Orthorhombic HgPb3Se2Te2 from first principles

This crystal was built from MgCd3Se2Te2 (Cmmm; itself made from CdTe by substitution) by replacing Cd by Pb, then replacing Mg by Hg.

VASP relaxed the cell in r2SCAN, with PBE PAW potentials (Se, Te, Hg, Pb_d), a 450 eV cutoff, Gaussian smearing of 0.02 eV. A copy was also relaxed with PBEsol (VASP), the machine-learned potential MACE-MPA-0 and revTPSS (VASP).

Computing times, on virtual CPUs of a shared Intel Xeon server
Method | k-points | One run
r2SCAN (VASP) | 4×4×6 | not given
r2SCAN (GPAW) | 4×4×6 | 7.1 min on 8 CPUs
PBEsol (VASP) | 4×4×6 | not given
revTPSS (VASP) | 4×4×6 | not given
v2-sregTM (VASP) | 4×4×6 | not given
HSE06 (VASP) | 2×2×3 | not given
MACE-MPA-0 | n/a | under 1 s on 1 CPU
One run is the wall time to compute the 8-atom cell from scratch, at fixed geometry with those k-points, plus any analysis of its bands, orbitals and charges, which differs between methods.

A machine-learned potential finds that this structure, once disturbed, distorts and gains at least 16 meV per atom.

The crystal is orthorhombic (Cmmm). Its primitive cell in POSCAR format:
HgPb3Se2Te2
1.0
4.3674 -6.5066 0
4.3674 6.5066 0
0 0 4.3528
Hg Se Pb Te
1 2 3 2
Direct
0 0 0.5
0.2631 0.7369 0.5
0.7369 0.2631 0.5
0 0.5 0
0.5 0 0
0.5 0.5 0.5
0.2294 0.2294 0
0.7706 0.7706 0

Hg has 4 Te at 2.96 Å.

Method | Formation energy (eV/atom) | Volume per atom (Å³) | Bulk modulus (GPa)
r2SCAN | −0.440 | 30.92 | n/a
PBEsol | −0.332 | 29.66 | n/a
MACE-MPA-0 | −0.373 | 31.73 | 37
revTPSS | −0.348 | 30.30 | n/a

It has no band gap in r2SCAN. The tight-binding model GFN1-xTB disagrees on the bulk modulus, giving 86 GPa.

At 0 K, MACE-MPA-0 finds it unstable, with imaginary vibration at the zone centre (down to 35i cm⁻¹).